Crystal record: Sr2PtAuN (P4/mmm)

Sr2PtAuN was built from Sr2RhAuN (P4/mmm) by replacing Rh by Pt.

How was it computed?
r2SCAN: meta-GGA DFT (our DFT code), gave the structure
PBEsol: plane-wave DFT (our DFT code), relaxed for itself

Computing times, on virtual CPUs of a shared Intel Xeon server
Method | k-points | One run
r2SCAN (our DFT code) | 7×7×10 | 64 s on 1 CPU
PBEsol (our DFT code) | 7×7×10 | 40 s on 1 CPU
r2SCAN+SOC (our DFT code) | 7×7×10 | 2.5 min on 1 CPU
SCAN+rVV10 (VASP) | 7×7×10 | not given
HSE06 (our DFT code) | 6×6×8 | 2.2 min on 4 CPUs
One run is the wall time to compute the 5-atom cell from scratch, at fixed geometry with those k-points, plus any analysis of its bands, orbitals and charges, which differs between methods.

The plasma energy is the unscreened one, from the bands' slopes on the Fermi surface, which was sampled on a fine grid of its own, and not on the k-mesh. It is not the plasmon's energy, which is shifted by transitions between bands. Among metals that have been measured, Drude fits to optical data mostly come within 10% of such values for simple and noble metals. They are up to about 40% lower for transition metals and their compounds, and lower still for strongly correlated ones. The mean over directions is a root mean square, and can be far from the value in any one direction: here the values in the basal plane and along c differ by a factor of up to 1.6. Spin-orbit coupling can matter with Au and Pt: in tests on metals with 5d elements, it lowered the plasma energy by 5% typically and 17% at most. The resistivity is only the part that phonons cause in a perfect, ordered crystal, by the Boltzmann equation with harmonic phonons and no thermal expansion. In tests, half of 74 compounds measured 1.1 to 2 times r2SCAN's value, or 1.2 to 2.1 times PBEsol's, in part from their defects. A quarter measured more, carbides often several times as much, and a few about a third less than was computed. Spin-orbit coupling is left out, and can matter with Au or Pt: in tests with Ta, W, Re, Ir and Pt, leaving it out put the resistivity 4 to 36% low. The mean over directions is the inverse of the mean conductivity, and is near a polycrystal's value.

Where are the atoms?
Tetragonal, P4/mmm (No. 123), with a = 5.381 Å, c = 3.846 Å
N 1b (0, 0, 1/2)
Sr 2e (0, 1/2, 1/2)
Pt 1a (0, 0, 0)
Au 1c (1/2, 1/2, 0)

What is known of its stability?
At 0 K, r2SCAN finds no imaginary vibration in a supercell of 80 atoms.

What does the calculation predict?
Property | Method and value
Formation energy (eV/atom) | r2SCAN gives −0.793, PBEsol gives −0.713
Volume per atom (Å³) | r2SCAN gives 22.27, PBEsol gives 21.61
Resistivity from phonons at 300 K (mean over directions), in μΩ cm | r2SCAN gives 12.3, PBEsol gives 10.4
Drude plasma energy (mean over directions), in eV | r2SCAN gives 4.29, PBEsol gives 4.46

It has no band gap in r2SCAN. It has none in HSE06 either.